Relaxed structures: Pd3Ni

In Pd3Ni, one Pd atom in 24 (site 1 of 3) was replaced by Fe or Pt. All runs used one cell of 32 atoms, in which the atoms and the lattice relaxed.

Pd3Ni (C2/m), spin-polarized, relaxed in PBEsol:
{"group": "C2/m", "cell": {"a": 5.357, "b": 5.356, "c": 8.071, "beta": 109.37}, "sites": [["Ni", "4i", 0.1249, 0, 0.2498], ["Pd", "4e", 0.25, 0.25, 0], ["Pd", "4h", 0, 0.25, 0.5], ["Pd", "4i", 0.1251, 0.5, 0.2501]]}

Fe substituting for Pd (site 1 of 3) in Pd3Ni (C2/m), 1 in 24, spin-polarized, relaxed in PBEsol:
32
Lattice="-7.5147 -0.0005 -0.0004 0.0006 7.5983 0.001 1.8784 1.8987 -7.6036" pbc="T T T"
Pd -3.803 5.725 -7.6
Pd 0.045 5.726 -7.602
Ni -5.633 1.883 -5.719
Ni -1.882 1.884 -5.722
Pd -3.761 3.797 -5.71
Pd 0.003 3.794 -5.716
Ni -5.634 5.715 -5.724
Ni -1.88 5.712 -5.726
Pd -3.808 7.599 -5.72
Pd 0.054 7.603 -5.727
Pd -3.758 1.895 -3.8
Pd 0 1.895 -3.815
Pd -5.636 3.802 -3.788
Pd -1.878 3.802 -3.804
Pd -3.757 5.701 -3.8
Pd 0 5.702 -3.836
Pd -5.635 7.594 -3.766
Pd -1.878 7.594 -3.802
Pd -5.639 1.904 -1.887
Pd -1.875 1.901 -1.894
Ni -3.754 3.813 -1.882
Ni -0.003 3.815 -1.884
Pd -5.69 5.693 -1.876
Pd -1.827 5.697 -1.883
Ni -3.755 7.584 -1.877
Ni -0.001 7.581 -1.879
Pd -3.757 1.899 0
Pd 0 1.9 0
Pd -3.757 5.698 0.001
Fe 0 5.699 0.001
Pd -5.681 7.57 -0.001
Pd -1.833 7.57 -0.003

Pt substituting for Pd (site 1 of 3) in Pd3Ni (C2/m), 1 in 24, spin-polarized, relaxed in PBEsol:
32
Lattice="-7.5793 -0.0009 -0.0006 0.0009 7.5776 0.0007 1.8945 1.8939 -7.6147" pbc="T T T"
Pd -3.789 1.894 -7.612
Ni -5.685 1.885 -5.72
Ni -1.895 1.897 -5.71
Pd -3.789 3.791 -5.709
Pd -0.001 3.787 -5.711
Ni -5.686 5.69 -5.721
Ni -1.893 5.679 -5.712
Pd -3.789 7.574 -5.708
Pd 0 7.578 -5.709
Pd -3.791 1.894 -3.808
Pd 0.001 1.895 -3.801
Pd -5.685 3.787 -3.814
Pd -1.894 3.787 -3.806
Pd -3.79 5.682 -3.801
Pd 0.001 5.682 -3.812
Pd -5.685 7.577 -3.802
Pd -1.893 7.578 -3.813
Pd -5.683 1.894 -1.904
Pd -1.896 1.891 -1.906
Ni -3.79 3.785 -1.905
Ni 0.001 3.797 -1.895
Pd -5.683 5.681 -1.905
Pd -1.895 5.686 -1.907
Ni -3.791 7.58 -1.902
Ni 0.003 7.569 -1.893
Pd -1.896 0 0
Pd -3.789 1.894 0
Pd 0 1.894 0
Pd -5.683 3.787 0
Pd -1.895 3.788 -0.003
Pd -3.789 5.683 0
Pt 0.001 5.683 0.001
